Relaxed structures from a DFT study of interstitial C in Ta3N5 (Cmcm)

They can include metastable forms and reference structures, such as a clean host or a free molecule. Learned potentials proposed many of the starting structures, and made any amorphous part.

A periodic cell (CN100Ta60, charge +1, atomic moments summing to 0.7 μB), relaxed in r2SCAN:
161
Lattice="5.8084 -5.1308 10.2984 5.8084 -5.1308 -10.2984 13.553 5.1308 0" pbc="T T T"
Ta 15.507 -1.368 -9.685
N 13.574 -1.969 -9.547
N 5.801 -4.64 -9.071
N 9.677 -4.552 -8.906
C 9.684 -5.243 -7.723
Ta 13.574 -3.099 -7.724
Ta 9.67 -2.757 -7.725
N 11.657 -2.362 -7.724
N 15.492 -2.424 -7.723
N 9.675 -4.552 -6.54
N 5.801 -4.64 -6.377
N 13.547 -4.645 -6.378
N 15.504 0.482 -6.368
N 21.295 -1.98 -5.966
Ta 9.684 -6.565 -5.935
N 13.573 -1.969 -5.9
N 17.427 -1.979 -5.904
N 9.674 -1.891 -5.898
Ta 15.506 -1.368 -5.762
Ta 19.363 -1.374 -5.791
Ta 7.69 -1.347 -5.737
Ta 11.664 -1.345 -5.746
Ta 5.799 -3.771 -4.531
Ta 13.559 -3.772 -4.535
Ta 17.43 -3.769 -4.532
Ta 9.676 -3.737 -4.467
Ta 15.504 1.366 -4.52
N 7.729 -3.156 -4.406
N 11.62 -3.159 -4.416
N 15.494 -3.172 -4.385
N 19.369 -3.163 -4.4
N 13.566 1.971 -4.368
N 3.872 -3.154 -4.35
N 9.68 -5.621 -4.062
N 13.56 -5.624 -3.928
N 7.715 -0.474 -3.907
N 11.64 -0.474 -3.913
N 15.498 -0.489 -3.921
N 19.373 -0.49 -3.936
N 11.606 -7.827 -2.598
Ta 9.678 -7.119 -2.631
Ta 13.528 -7.15 -2.582
N 9.674 -2.752 -2.627
N 5.798 -2.697 -2.552
N 13.55 -2.695 -2.58
N 17.434 -2.703 -2.581
N 21.314 -2.701 -2.605
Ta 7.721 -2.019 -2.567
Ta 11.634 -2.02 -2.581
Ta 15.503 -2.022 -2.583
Ta 19.37 -2.019 -2.596
N 11.625 2.428 -2.568
Ta 13.562 3.112 -2.553
Ta 3.87 -1.989 -2.517
N 15.505 2.43 -2.544
N 9.665 -5.609 -1.271
N 13.523 -5.605 -1.242
N 17.448 -5.604 -1.236
N 21.308 -5.62 -1.228
N 7.752 -0.493 -1.221
N 11.614 -0.491 -1.232
N 15.529 -0.486 -1.235
N 19.331 -0.481 -1.244
N 3.872 -0.49 -1.087
N 9.68 -8.285 -0.799
N 7.748 -3.156 -0.765
N 11.603 -3.162 -0.781
N 15.489 -3.172 -0.772
N 19.374 -3.16 -0.781
N 9.685 1.959 -0.763
N 13.537 -8.287 -0.743
N 3.878 -3.123 -0.669
N 13.56 1.968 -0.749
Ta 11.606 -8.902 -0.619
Ta 5.813 -3.773 -0.612
Ta 9.675 -3.769 -0.611
Ta 21.312 -3.765 -0.63
Ta 13.543 -3.749 -0.626
Ta 17.435 -3.749 -0.627
Ta 7.75 1.359 -0.615
Ta 11.621 1.362 -0.618
Ta 15.49 1.356 -0.611
Ta 9.663 -6.511 0.582
Ta 13.498 -6.477 0.588
Ta 17.473 -6.476 0.597
Ta 7.748 -1.374 0.639
Ta 11.611 -1.373 0.615
Ta 15.48 -1.399 0.603
Ta 19.371 -1.397 0.595
Ta 13.555 3.757 0.642
N 11.588 -7.101 0.745
N 15.483 -7.022 0.748
N 13.546 -1.99 0.747
N 21.301 -1.996 0.745
N 5.82 -1.978 0.816
N 9.686 -1.983 0.755
N 17.428 -1.974 0.754
Ta 3.876 -1.433 0.785
N 11.619 3.152 0.755
N 15.487 3.152 0.816
N 5.926 -4.69 1.201
N 9.677 -4.662 1.209
N 13.516 -4.643 1.22
N 17.455 -4.637 1.221
N 21.312 -4.649 1.22
N 15.384 0.439 1.206
N 7.739 0.486 1.229
N 11.614 0.474 1.222
Ta 11.58 -8.228 2.575
N 9.667 -7.544 2.575
N 13.498 -7.49 2.575
Ta 5.845 -3.217 2.574
Ta 9.689 -3.129 2.574
Ta 13.543 -3.113 2.575
Ta 17.431 -3.105 2.574
Ta 21.294 -3.124 2.575
N 3.877 -2.904 2.574
N 7.791 -2.429 2.574
N 11.618 -2.42 2.575
N 15.487 -2.441 2.575
N 19.369 -2.428 2.575
Ta 15.457 1.915 2.574
Ta 11.614 2.004 2.575
N 13.517 2.701 2.574
N 5.927 -4.689 3.948
N 9.678 -4.662 3.94
N 13.518 -4.643 3.929
N 17.454 -4.637 3.928
N 15.385 0.438 3.943
N 11.615 0.474 3.927
N 5.82 -1.977 4.333
N 11.588 -7.101 4.404
N 9.686 -1.983 4.394
N 13.545 -1.99 4.402
N 17.428 -1.974 4.395
N 21.3 -1.996 4.405
Ta 7.748 -1.375 4.511
Ta 11.61 -1.373 4.535
Ta 15.479 -1.398 4.547
Ta 9.663 -6.511 4.567
Ta 19.37 -1.397 4.554
Ta 5.814 -3.773 5.761
Ta 9.676 -3.769 5.76
Ta 13.544 -3.75 5.774
Ta 17.436 -3.749 5.776
N 3.878 -3.123 5.817
Ta 15.491 1.357 5.759
N 7.748 -3.156 5.914
N 11.604 -3.162 5.931
N 15.489 -3.172 5.922
N 9.665 -5.609 6.42
N 11.614 -0.491 6.382
N 15.528 -0.486 6.385
N 19.33 -0.48 6.393
N 13.55 -2.695 7.729
Ta 11.635 -2.02 7.73
Ta 15.503 -2.022 7.733
N 9.674 -2.752 7.776
N 19.373 -0.49 9.085
Ta 9.676 -3.736 9.614
N 11.62 -3.158 9.566

A periodic cell (CN100Ta60, charge +3, atomic moments summing to 0.7 μB), relaxed in r2SCAN:
161
Lattice="5.8084 -5.1308 10.2984 5.8084 -5.1308 -10.2984 13.553 5.1308 0" pbc="T T T"
Ta 15.505 -1.361 -9.682
N 13.567 -1.964 -9.547
N 5.814 -4.635 -9.07
N 9.682 -4.634 -8.905
C 9.689 -5.194 -7.718
Ta 13.574 -3.089 -7.724
Ta 9.681 -2.807 -7.726
N 11.64 -2.361 -7.724
N 15.491 -2.425 -7.724
N 9.678 -4.629 -6.533
N 5.816 -4.635 -6.378
N 13.55 -4.637 -6.38
N 15.495 0.488 -6.372
N 9.681 -1.951 -5.88
N 13.566 -1.965 -5.902
N 17.428 -1.97 -5.909
N 21.295 -1.968 -5.942
Ta 15.504 -1.361 -5.766
Ta 19.357 -1.364 -5.783
Ta 9.685 -6.654 -5.713
Ta 7.704 -1.343 -5.741
Ta 11.66 -1.341 -5.743
Ta 5.806 -3.767 -4.535
Ta 13.566 -3.76 -4.537
Ta 17.427 -3.762 -4.535
Ta 15.493 1.37 -4.528
Ta 9.684 -3.687 -4.379
N 7.736 -3.157 -4.396
N 11.625 -3.159 -4.401
N 15.495 -3.163 -4.387
N 19.366 -3.159 -4.396
N 3.875 -3.146 -4.374
N 13.565 1.981 -4.378
N 9.682 -5.595 -3.992
N 13.565 -5.614 -3.931
N 7.718 -0.469 -3.912
N 11.646 -0.47 -3.914
N 15.501 -0.48 -3.924
N 19.357 -0.483 -3.933
N 11.609 -7.813 -2.589
Ta 9.675 -7.116 -2.552
Ta 13.514 -7.127 -2.585
N 5.801 -2.681 -2.561
N 9.68 -2.73 -2.609
N 13.559 -2.688 -2.577
N 17.436 -2.699 -2.579
N 21.312 -2.692 -2.593
Ta 3.867 -1.985 -2.599
Ta 7.707 -1.996 -2.565
Ta 11.661 -2 -2.568
Ta 15.51 -2.013 -2.583
Ta 19.37 -2.012 -2.586
N 11.627 2.432 -2.571
N 15.504 2.439 -2.557
Ta 13.562 3.12 -2.563
N 9.676 -5.601 -1.239
N 13.526 -5.6 -1.238
N 17.454 -5.6 -1.236
N 21.311 -5.611 -1.225
N 3.873 -0.464 -1.155
N 7.757 -0.483 -1.22
N 11.625 -0.482 -1.226
N 15.514 -0.481 -1.235
N 19.357 -0.477 -1.24
N 9.683 -8.277 -0.776
N 13.544 -8.289 -0.754
N 7.757 -3.156 -0.769
N 11.612 -3.155 -0.776
N 15.493 -3.159 -0.77
N 19.373 -3.15 -0.771
N 9.686 1.968 -0.763
N 13.557 1.971 -0.754
N 3.881 -3.125 -0.719
Ta 11.613 -8.898 -0.615
Ta 5.847 -3.778 -0.621
Ta 9.69 -3.759 -0.584
Ta 21.301 -3.761 -0.622
Ta 13.554 -3.744 -0.622
Ta 17.434 -3.743 -0.628
Ta 7.758 1.371 -0.614
Ta 11.617 1.369 -0.615
Ta 15.463 1.353 -0.624
Ta 9.67 -6.504 0.615
Ta 13.512 -6.474 0.591
Ta 17.469 -6.472 0.593
Ta 3.877 -1.527 0.559
Ta 7.756 -1.359 0.635
Ta 11.622 -1.365 0.622
Ta 15.49 -1.387 0.612
Ta 19.369 -1.387 0.609
Ta 13.55 3.767 0.633
N 15.489 -7.085 0.729
N 11.605 -7.095 0.753
N 5.824 -1.966 0.79
N 9.69 -1.974 0.759
N 13.554 -1.981 0.752
N 17.431 -1.971 0.754
N 21.303 -1.979 0.756
N 11.62 3.16 0.759
N 15.487 3.163 0.792
N 5.874 -4.664 1.208
N 9.684 -4.65 1.224
N 13.544 -4.642 1.222
N 17.437 -4.638 1.221
N 21.304 -4.643 1.222
N 7.742 0.494 1.23
N 11.618 0.483 1.224
N 15.439 0.464 1.21
Ta 11.598 -8.222 2.574
N 9.679 -7.55 2.575
N 13.531 -7.492 2.574
Ta 5.849 -3.172 2.574
Ta 9.693 -3.109 2.574
Ta 13.553 -3.108 2.574
Ta 17.428 -3.107 2.574
Ta 21.29 -3.117 2.574
N 3.88 -2.695 2.574
N 7.774 -2.421 2.574
N 11.624 -2.418 2.574
N 15.492 -2.426 2.574
N 19.366 -2.42 2.574
Ta 11.617 2.012 2.574
Ta 15.457 1.957 2.574
N 13.536 2.703 2.575
N 5.874 -4.664 3.94
N 9.685 -4.65 3.925
N 13.545 -4.642 3.927
N 17.437 -4.638 3.927
N 11.618 0.483 3.925
N 15.44 0.464 3.939
N 11.604 -7.095 4.396
N 5.824 -1.967 4.358
N 9.689 -1.974 4.389
N 13.553 -1.98 4.396
N 17.431 -1.971 4.394
N 21.302 -1.979 4.393
Ta 9.67 -6.504 4.534
Ta 7.755 -1.359 4.514
Ta 11.621 -1.365 4.527
Ta 15.489 -1.387 4.538
Ta 19.368 -1.386 4.54
Ta 9.691 -3.759 5.732
Ta 5.847 -3.777 5.768
Ta 13.555 -3.744 5.77
Ta 17.434 -3.743 5.776
Ta 15.465 1.354 5.772
N 7.757 -3.156 5.918
N 11.612 -3.155 5.925
N 15.493 -3.159 5.919
N 3.881 -3.124 5.867
N 9.675 -5.601 6.388
N 11.625 -0.482 6.375
N 15.513 -0.481 6.384
N 19.356 -0.476 6.388
N 13.559 -2.687 7.726
Ta 11.662 -2 7.716
Ta 15.511 -2.013 7.732
N 9.68 -2.73 7.758
N 19.358 -0.483 9.082
Ta 9.683 -3.685 9.526
N 11.625 -3.159 9.55

A periodic cell (CN50Ta30, charge +4), relaxed in r2SCAN:
81
Lattice="0 -10.2616 0 0 0 10.2984 -9.6807 -5.1308 0" pbc="T T T"
Ta -7.763 -11.869 0.504
Ta -3.845 -11.868 0.491
Ta -5.807 -6.558 0.618
Ta -9.657 -6.534 0.62
Ta -1.955 -6.535 0.628
N -5.805 -12.353 0.728
N -7.739 -7.283 0.73
N -3.881 -7.271 0.727
N -0.02 -7.101 0.757
N -1.915 -1.97 0.767
N -9.653 -14.933 1.213
N -5.816 -4.707 1.214
N -1.965 -4.671 1.212
N -7.034 -9.86 1.289
C -5.802 -9.883 1.306
N -4.568 -9.849 1.259
N -7.749 -12.693 2.551
Ta -0.006 -8.26 2.584
N -9.679 -7.561 2.582
N -1.938 -7.571 2.574
N -5.809 -7.463 2.606
Ta -5.814 -3.137 2.567
Ta -1.943 -3.129 2.583
N -3.871 -2.432 2.555
Ta -7.76 -8.149 2.708
Ta -3.863 -8.146 2.708
N -0.012 -9.769 3.926
N -7.814 -9.748 3.883
N -3.802 -9.747 3.878
N -5.799 -4.619 3.933
N -1.913 -4.639 3.925
N -5.811 -12.202 4.341
N -9.67 -12.228 4.371
N -7.755 -7.059 4.391
N -3.861 -7.059 4.39
N -1.95 -1.966 4.372
Ta -7.74 -11.632 4.492
Ta -3.875 -11.631 4.485
Ta -1.886 -6.473 4.543
Ta -5.808 -6.445 4.531
Ta -0.047 -1.344 4.535
Ta -9.677 -14.008 5.764
Ta -7.752 -8.876 5.751
Ta -3.864 -8.877 5.751
Ta -5.807 -3.723 5.774
Ta -1.938 -3.747 5.764
N -7.739 -13.372 5.892
N -5.805 -8.27 5.887
N -1.928 -8.278 5.906
N -3.874 -3.112 5.889
N -0.003 -3.146 5.903
N -7.707 -10.716 6.35
N -3.913 -10.718 6.345
N -5.819 -5.573 6.374
N -1.913 -5.598 6.371
N -0.03 -0.467 6.372
N -9.65 -12.942 7.722
N -5.805 -12.917 7.732
Ta -7.723 -12.218 7.668
Ta -3.873 -12.22 7.664
N -7.758 -7.839 7.705
N -3.854 -7.839 7.704
Ta -5.8 -7.117 7.676
Ta -1.855 -7.128 7.697
N -1.96 -2.682 7.718
Ta -0.065 -1.994 7.693
N -3.781 -10.737 9.144
N -9.66 -5.642 9.071
N -5.803 -5.646 9.066
N -1.946 -5.643 9.072
N -7.828 -10.735 9.156
N -5.809 -8.287 9.437
N -7.749 -13.427 9.543
Ta -7.753 -8.807 9.473
Ta -3.875 -8.81 9.476
N -1.927 -8.321 9.52
N -3.865 -3.165 9.541
N -0.012 -3.185 9.519
Ta -0.037 -8.946 9.669
Ta -5.814 -3.821 9.673
Ta -1.907 -3.818 9.666

A periodic cell (CN50Ta30, charge -1, atomic moments summing to 0.7 μB), relaxed in r2SCAN:
81
Lattice="0 -10.2616 0 0 0 10.2984 -9.6807 -5.1308 0" pbc="T T T"
Ta -7.728 -11.635 0.601
Ta -3.859 -11.642 0.611
Ta -9.656 -6.511 0.615
Ta -5.78 -6.508 0.601
Ta -1.912 -6.519 0.594
N -9.662 -12.233 0.748
N -5.798 -12.242 0.717
N -7.717 -7.111 0.717
N -3.85 -7.105 0.748
N -1.917 -1.98 0.73
N -9.655 -14.914 1.199
N -7.737 -9.783 1.206
N -3.857 -9.785 1.201
N -5.776 -4.655 1.204
N -1.93 -4.659 1.179
N -7.718 -12.696 2.543
N -5.806 -7.574 2.54
N -9.635 -7.47 2.526
Ta -1.917 -3.129 2.534
N -3.889 -2.355 2.526
Ta -9.661 -13.386 2.565
Ta -3.865 -8.252 2.565
Ta -7.744 -8.246 2.555
N -1.918 -7.586 2.562
Ta -5.788 -3.119 2.553
N -2.605 -4.682 3.836
C -1.219 -4.702 3.79
N -9.647 -14.942 3.892
N -7.694 -9.79 3.906
N -3.855 -9.805 3.893
N -5.808 -4.662 3.904
N -9.624 -12.321 4.379
N -5.797 -12.256 4.373
N -3.887 -7.165 4.37
N -7.724 -7.121 4.377
N -1.922 -2.012 4.369
Ta -3.857 -11.655 4.503
Ta -7.727 -11.645 4.513
Ta -9.662 -6.524 4.505
Ta -5.785 -6.513 4.511
Ta -1.91 -6.534 4.535
Ta -9.648 -14.037 5.736
Ta -7.729 -8.906 5.743
Ta -3.861 -8.904 5.732
Ta -5.779 -3.777 5.743
Ta -1.911 -3.767 5.772
N -7.713 -13.448 5.913
N -9.634 -8.288 5.917
N -5.788 -8.314 5.909
N -1.909 -8.292 5.87
N -3.87 -3.15 5.91
N -3.845 -10.755 6.348
N -9.672 -5.629 6.349
N -7.743 -10.76 6.355
N -5.765 -5.631 6.352
N -1.938 -5.627 6.357
N -9.657 -12.975 7.701
N -5.785 -12.958 7.717
Ta -7.719 -12.291 7.707
Ta -3.848 -12.287 7.697
N -7.708 -7.828 7.718
N -3.837 -7.846 7.701
Ta -9.639 -7.156 7.702
Ta -5.767 -7.161 7.706
Ta -1.905 -7.158 7.702
N -1.907 -2.733 7.676
N -3.847 -10.747 9.041
N -9.657 -5.615 9.039
N -1.907 -5.629 9.046
N -7.729 -10.751 9.053
N -5.782 -5.622 9.05
N -7.725 -13.436 9.518
N -9.661 -8.299 9.514
N -5.778 -8.305 9.519
N -1.911 -8.301 9.521
N -3.847 -3.168 9.51
Ta -9.66 -14.043 9.656
Ta -7.725 -8.894 9.657
Ta -3.85 -8.91 9.658
Ta -5.789 -3.767 9.656
Ta -1.918 -3.773 9.654

A periodic cell (CN50Ta30, charge +4), relaxed in HSE06:
81
Lattice="0 -10.2616 0 0 0 10.2984 -9.6807 -5.1308 0" pbc="T T T"
Ta -7.929 -11.746 0.523
Ta -3.736 -11.74 0.524
Ta -9.643 -6.511 0.62
Ta -5.835 -6.497 0.626
Ta -2.022 -6.513 0.623
N -7.745 -7.215 0.736
N -3.929 -7.21 0.733
N -0.097 -7.076 0.782
N -1.891 -1.946 0.785
N -5.835 -11.798 0.911
N -5.831 -4.548 1.14
N -9.679 -14.911 1.192
C -5.838 -10.424 1.159
N -7.057 -9.838 1.205
N -4.603 -9.838 1.198
N -1.991 -4.65 1.194
N -7.788 -12.718 2.531
N -3.887 -2.452 2.532
Ta -0.059 -8.282 2.592
Ta -7.739 -8.222 2.644
Ta -3.947 -8.219 2.642
N -9.669 -7.607 2.567
N -2.008 -7.616 2.562
N -5.839 -7.419 2.561
Ta -5.844 -3.136 2.618
Ta -1.951 -3.149 2.595
N -7.816 -9.779 3.886
N -3.85 -9.776 3.884
N -0.036 -9.791 3.931
N -1.948 -4.66 3.932
N -5.833 -4.609 3.927
N -5.837 -12.212 4.366
N -7.76 -7.108 4.36
N -3.912 -7.109 4.363
N -0.034 -7.119 4.365
N -1.959 -1.989 4.364
Ta -7.783 -11.65 4.492
Ta -3.888 -11.646 4.49
Ta -5.834 -6.462 4.528
Ta -1.949 -6.51 4.525
Ta -0.04 -1.379 4.525
Ta -7.774 -8.883 5.731
Ta -3.887 -8.886 5.732
Ta -0.021 -8.896 5.757
Ta -1.961 -3.765 5.76
Ta -5.83 -3.712 5.771
N -7.77 -13.379 5.911
N -5.829 -8.257 5.889
N -1.956 -8.287 5.911
N -0.021 -3.154 5.909
N -3.889 -3.117 5.909
N -7.738 -10.726 6.334
N -3.927 -10.729 6.334
N -5.836 -5.574 6.347
N -1.964 -5.62 6.354
N -0.025 -0.488 6.356
N -5.827 -12.892 7.725
Ta -7.763 -12.199 7.676
Ta -3.877 -12.2 7.682
N -7.768 -7.851 7.716
N -3.888 -7.851 7.714
N 0 -7.821 7.738
Ta -5.822 -7.125 7.654
Ta -1.91 -7.135 7.696
N -1.973 -2.692 7.736
Ta -0.057 -2.001 7.695
N -5.836 -5.59 9.02
N -7.939 -10.699 9.112
N -3.722 -10.697 9.108
N -9.659 -5.62 9.067
N -2.007 -5.622 9.068
Ta -7.756 -8.801 9.53
Ta -3.92 -8.802 9.532
N -1.962 -8.296 9.541
N -5.832 -8.167 9.467
N -0.023 -3.162 9.541
N -7.74 -13.341 9.612
Ta -5.833 -3.824 9.578
N -3.921 -3.076 9.612
Ta -0.057 -8.924 9.651
Ta -1.935 -3.796 9.658

A periodic cell (CN50Ta30, charge +3, net moment 1 μB), relaxed in HSE06:
81
Lattice="0 -10.2616 0 0 0 10.2984 -9.6807 -5.1308 0" pbc="T T T"
Ta -7.811 -11.638 0.587
Ta -3.848 -11.64 0.585
Ta -5.826 -6.687 0.553
Ta -1.96 -6.5 0.615
Ta -0.017 -1.372 0.619
N -5.834 -12.261 0.72
N -0.034 -7.12 0.742
N -1.951 -1.987 0.743
N -7.772 -7.123 0.779
N -3.89 -7.12 0.782
N -7.823 -9.799 1.189
N -3.846 -9.8 1.187
N -0.014 -9.781 1.212
N -1.975 -4.648 1.214
N -5.834 -4.657 1.394
Ta -5.841 -13.097 2.564
N -7.784 -12.615 2.566
Ta -7.812 -8.313 2.567
Ta -3.874 -8.315 2.565
Ta -0.051 -8.242 2.566
N -5.836 -7.814 2.568
N -1.942 -7.573 2.566
C -5.824 -5.212 2.576
Ta -1.955 -3.111 2.568
N -3.885 -2.365 2.568
N -0.047 -2.442 2.568
N -5.837 -4.653 3.757
N -7.821 -9.799 3.946
N -3.836 -9.799 3.946
N -0.007 -9.78 3.921
N -1.969 -4.65 3.924
N -5.833 -12.259 4.411
N -7.776 -7.124 4.353
N -3.891 -7.121 4.351
N -0.033 -7.123 4.389
N -1.953 -1.988 4.391
Ta -7.81 -11.637 4.549
Ta -1.962 -6.503 4.522
Ta -0.019 -1.369 4.519
Ta -3.852 -11.636 4.551
Ta -5.829 -6.684 4.576
Ta -0.03 -8.903 5.746
Ta -1.945 -3.771 5.748
Ta -7.804 -8.901 5.766
Ta -3.856 -8.904 5.769
N -7.761 -13.418 5.911
N -1.957 -8.293 5.919
N -5.826 -8.244 5.875
Ta -5.829 -3.7 5.883
N -3.892 -3.157 5.915
N -0.015 -3.16 5.919
N -5.829 -5.6 6.295
N -7.774 -10.744 6.376
N -3.891 -10.745 6.377
N -1.962 -5.616 6.353
N -0.017 -0.485 6.354
N -5.828 -13.057 7.716
Ta -7.837 -12.263 7.717
Ta -3.801 -12.267 7.719
N -7.732 -7.812 7.717
N -3.917 -7.814 7.715
N -0.029 -7.802 7.717
Ta -9.669 -7.122 7.719
Ta -5.817 -7.088 7.714
Ta -1.965 -7.125 7.717
N -1.938 -2.667 7.719
N -7.773 -10.744 9.054
N -3.881 -10.743 9.056
N -5.829 -5.599 9.139
N -1.958 -5.617 9.078
N -0.009 -0.484 9.08
N -7.762 -13.418 9.526
N -1.959 -8.292 9.517
Ta -5.832 -3.697 9.541
N -3.891 -3.159 9.522
N -0.017 -3.162 9.518
N -5.827 -8.245 9.557
Ta -7.807 -8.902 9.665
Ta -3.858 -8.901 9.662
Ta -0.033 -8.9 9.683
Ta -1.948 -3.773 9.684

A periodic cell (CN50Ta30, charge +2), relaxed in HSE06:
81
Lattice="0 -10.2616 0 0 0 10.2984 -9.6807 -5.1308 0" pbc="T T T"
Ta -7.812 -11.642 0.576
Ta -3.844 -11.644 0.575
Ta -1.965 -6.504 0.625
Ta -0.01 -1.371 0.627
N -5.832 -12.228 0.722
N -0.038 -7.124 0.732
Ta -5.828 -6.602 0.693
N -1.946 -1.992 0.734
N -7.765 -7.119 0.809
N -3.9 -7.114 0.815
N -7.875 -9.811 1.177
N -3.798 -9.813 1.175
N -0.018 -9.778 1.214
N -1.97 -4.647 1.213
N -5.839 -4.606 1.399
Ta -5.843 -13.063 2.564
N -7.791 -12.608 2.566
Ta -7.798 -8.354 2.566
Ta -3.894 -8.357 2.565
Ta -0.055 -8.238 2.567
N -5.838 -8.056 2.572
N -1.926 -7.56 2.567
C -5.828 -5.264 2.566
Ta -1.95 -3.107 2.567
N -3.877 -2.357 2.568
N -0.062 -2.426 2.567
N -5.84 -4.611 3.735
N -0.013 -9.779 3.923
N -1.963 -4.649 3.924
N -7.874 -9.812 3.959
N -3.786 -9.812 3.959
N -7.768 -7.121 4.325
N -3.899 -7.116 4.319
N -5.833 -12.23 4.41
N -0.038 -7.126 4.4
Ta -5.829 -6.605 4.439
N -1.948 -1.994 4.4
Ta -1.967 -6.506 4.514
Ta -0.013 -1.372 4.511
Ta -7.813 -11.643 4.561
Ta -3.848 -11.641 4.56
Ta -0.041 -8.901 5.75
Ta -1.934 -3.77 5.749
Ta -7.771 -8.893 5.761
Ta -3.89 -8.897 5.763
N -5.825 -8.229 5.848
N -7.763 -13.42 5.911
N -1.97 -8.286 5.919
Ta -5.828 -3.717 5.87
N -3.889 -3.161 5.914
N -0.003 -3.155 5.92
N -5.828 -5.605 6.262
N -7.748 -10.74 6.383
N -3.916 -10.741 6.383
N -1.964 -5.615 6.354
N -0.016 -0.484 6.353
N -5.827 -13.071 7.715
Ta -7.822 -12.265 7.717
Ta -3.814 -12.269 7.718
N -7.724 -7.812 7.717
N -3.924 -7.814 7.716
N -0.028 -7.798 7.719
Ta -9.664 -7.127 7.719
Ta -5.817 -7.084 7.714
Ta -1.969 -7.13 7.717
N -1.938 -2.663 7.719
N -7.746 -10.739 9.049
N -3.905 -10.739 9.049
N -1.957 -5.616 9.078
N -0.01 -0.483 9.079
N -5.827 -5.605 9.168
N -7.764 -13.42 9.526
N -1.972 -8.285 9.518
N -3.889 -3.161 9.522
N -0.004 -3.155 9.518
N -5.826 -8.227 9.585
Ta -5.831 -3.716 9.556
Ta -7.771 -8.892 9.67
Ta -3.892 -8.893 9.668
Ta -0.045 -8.9 9.681
Ta -1.936 -3.771 9.681

A periodic cell (CN50Ta30, charge +1, net moment 1 μB), relaxed in HSE06:
81
Lattice="0 -10.2616 0 0 0 10.2984 -9.6807 -5.1308 0" pbc="T T T"
Ta -7.815 -11.636 0.574
Ta -3.839 -11.639 0.573
Ta -1.967 -6.507 0.615
Ta -0.007 -1.375 0.619
N -5.832 -12.187 0.747
N -0.042 -7.119 0.732
N -1.94 -1.993 0.73
N -7.768 -7.124 0.799
N -3.893 -7.125 0.802
Ta -5.826 -6.581 0.766
N -7.888 -9.807 1.181
N -3.78 -9.809 1.181
N -0.022 -9.779 1.209
N -1.972 -4.65 1.208
N -5.829 -4.581 1.383
Ta -5.842 -13.063 2.563
N -7.803 -12.621 2.566
Ta -7.807 -8.343 2.565
Ta -3.873 -8.347 2.565
Ta -0.048 -8.243 2.565
N -5.833 -8.037 2.571
N -1.927 -7.563 2.566
C -5.818 -5.277 2.569
Ta -1.954 -3.113 2.567
N -3.862 -2.366 2.566
N -0.056 -2.425 2.566
N -5.834 -4.588 3.757
N -0.011 -9.779 3.925
N -1.97 -4.649 3.926
N -7.886 -9.808 3.956
N -3.772 -9.808 3.957
N -7.772 -7.129 4.336
N -3.893 -7.122 4.332
N -5.832 -12.188 4.384
N -0.043 -7.122 4.4
Ta -5.827 -6.587 4.378
N -1.94 -1.995 4.401
Ta -1.97 -6.508 4.525
Ta -0.007 -1.372 4.518
Ta -7.816 -11.638 4.562
Ta -3.843 -11.637 4.562
Ta -7.764 -8.888 5.761
Ta -3.902 -8.89 5.766
Ta -0.034 -8.898 5.753
N -5.828 -8.244 5.843
Ta -5.831 -3.755 5.806
Ta -1.945 -3.767 5.751
N -7.763 -13.417 5.903
N -1.968 -8.283 5.923
N -3.892 -3.156 5.907
N -0.008 -3.154 5.928
N -5.83 -5.621 6.259
N -7.738 -10.741 6.383
N -3.926 -10.741 6.382
N -1.964 -5.614 6.358
N -0.012 -0.483 6.356
N -5.83 -13.093 7.718
Ta -7.794 -12.276 7.716
Ta -3.845 -12.279 7.718
N -7.729 -7.821 7.719
N -3.925 -7.821 7.715
N -0.021 -7.802 7.716
Ta -9.675 -7.138 7.719
Ta -5.819 -7.086 7.718
Ta -1.962 -7.14 7.718
N -1.952 -2.668 7.718
N -7.733 -10.739 9.048
N -3.922 -10.74 9.048
N -1.961 -5.614 9.074
N -0.005 -0.481 9.075
N -5.828 -5.618 9.178
N -7.767 -13.417 9.534
N -1.97 -8.285 9.51
N -3.891 -3.155 9.529
N -0.008 -3.152 9.511
N -5.828 -8.241 9.592
Ta -5.836 -3.751 9.614
Ta -7.762 -8.886 9.669
Ta -3.905 -8.889 9.671
Ta -0.039 -8.897 9.677
Ta -1.947 -3.766 9.677
